Relaxed structures: LaYNb2O8

In LaYNb2O8, every Y atom was replaced by Al, Sc or Lu. Each began in the structure of LaYNb2O8, and the atoms and the lattice relaxed within its symmetry.

LaAlNb2O8 (C2), unstable to distortion according to a learned potential, relaxed in PBE (VASP):
{"group": "C2", "cell": {"a": 6.881, "b": 10.525, "c": 5.058, "beta": 128.62}, "sites": [["Al", "2b", 0, 0.3861, 0.5], ["La", "2a", 0, 0.1317, 0], ["Nb", "2a", 0, 0.5793, 0], ["Nb", "2b", 0, 0.8503, 0.5], ["O", "4c", 0.1233, 0.729, 0.8672], ["O", "4c", 0.1827, 0.2977, 0.4218], ["O", "4c", 0.1901, 0.4743, 0.8889], ["O", "4c", 0.2063, 0.0252, 0.5619]]}

LaScNb2O8 (C2), relaxed in PBE (VASP):
{"group": "C2", "cell": {"a": 7.104, "b": 11.137, "c": 5.123, "beta": 131.3}, "sites": [["La", "2a", 0, 0.8704, 0], ["Nb", "2a", 0, 0.3956, 0], ["Nb", "2b", 0, 0.6069, 0.5], ["O", "4c", 0.1399, 0.2874, 0.8894], ["O", "4c", 0.178, 0.7023, 0.4304], ["O", "4c", 0.2426, 0.5381, 0.9594], ["O", "4c", 0.2485, 0.971, 0.5559], ["Sc", "2b", 0, 0.1295, 0.5]]}

LaLuNb2O8 (C2), relaxed in PBE (VASP):
{"group": "C2", "cell": {"a": 7.24, "b": 11.26, "c": 5.179, "beta": 131.98}, "sites": [["La", "2a", 0, 0.8714, 0], ["Lu", "2b", 0, 0.1275, 0.5], ["Nb", "2a", 0, 0.3917, 0], ["Nb", "2b", 0, 0.6096, 0.5], ["O", "4c", 0.1426, 0.2885, 0.8931], ["O", "4c", 0.1705, 0.704, 0.4249], ["O", "4c", 0.2444, 0.5377, 0.9484], ["O", "4c", 0.2496, 0.9698, 0.5652]]}

LaScNb2O8 (C2), held on the lattice of LaYNb2O8, relaxed in PBE (VASP):
{"group": "C2", "cell": {"a": 7.322, "b": 11.376, "c": 5.219, "beta": 132.21}, "sites": [["La", "2a", 0, 0.8719, 0], ["Nb", "2a", 0, 0.3905, 0], ["Nb", "2b", 0, 0.6125, 0.5], ["O", "4c", 0.1416, 0.2902, 0.8911], ["O", "4c", 0.1755, 0.7007, 0.4249], ["O", "4c", 0.2438, 0.9688, 0.5691], ["O", "4c", 0.2466, 0.5411, 0.9467], ["Sc", "2b", 0, 0.1236, 0.5]]}
